Computed properties of ZnCd3SSeTe2 (Pm)

ZnCd3SSeTe2 was derived from Cd4SSeTe2 (Pmm2; itself made from Cd2SeTe by substitution) by rearranging the S and Se atoms into a pattern of space group Amm2, then replacing 25% of the Cd by Zn in an ordered pattern.

Method
VASP relaxed the cell in PBEsol, with PBE PAW potentials (S, Zn, Se, Cd, Te), a 450 eV cutoff, Gaussian smearing of 0.02 eV. That geometry also served for the hybrid HSE06 (VASP). A copy was also relaxed with the machine-learned potential SevenNet-l3i5.

Computing times, on virtual CPUs of a shared Intel Xeon server
Method | k-points | One run
PBEsol (VASP) | 6×4×4 | 3.3 min on 1 CPU
r2SCAN (VASP) | 6×4×4 | 8.5 min on 2 CPUs
HSE06 (VASP) | 3×2×2 | 3.5 min on 2 CPUs
SevenNet-l3i5 | n/a | under 1 s on 1 CPU
One run is the wall time to compute the 8-atom cell from scratch, at fixed geometry with those k-points, plus any analysis of its bands, orbitals and charges, which differs between methods.

Spin-orbit coupling is left out of the properties listed below, though the crystal holds Te. The formation energy's elemental references include the S8 molecule.

Structure
The crystal is monoclinic (Pm). Its primitive cell in extended XYZ format, in Å:
8
Lattice="0 -4.3451 0 4.3016 0 6.0901 -4.3316 0 6.1114" pbc="T T T"
S -2.058 0 6.163
Se 2.026 0 6.192
Zn -0.1 0 7.512
Cd 0.073 0 1.361
Cd 2.168 -2.173 4.704
Cd -2.176 -2.173 4.769
Te -0.021 -2.173 9.034
Te -0.018 -2.173 3.041

Stability
At 0 K, SevenNet-l3i5 finds no imaginary vibration in a supercell of 16 atoms. Its PBEsol energy of mixing from Cd4SSeTe2 and Zn4SSeTe2 in the Amm2 structure is +11 meV/atom.

Properties
Property | Method and value
Band gap (eV) | PBEsol gives 0.41, HSE06 gives 1.39
Formation energy (eV/atom) | PBEsol gives −0.462, SevenNet-l3i5 gives −0.534
Volume per atom (Å³) | PBEsol gives 28.61, SevenNet-l3i5 gives 30.23
Bulk modulus (GPa) | SevenNet-l3i5 gives 43
Harmonic-mean electron mass (m_e) | PBEsol gives 0.059

In PBEsol the gap is direct.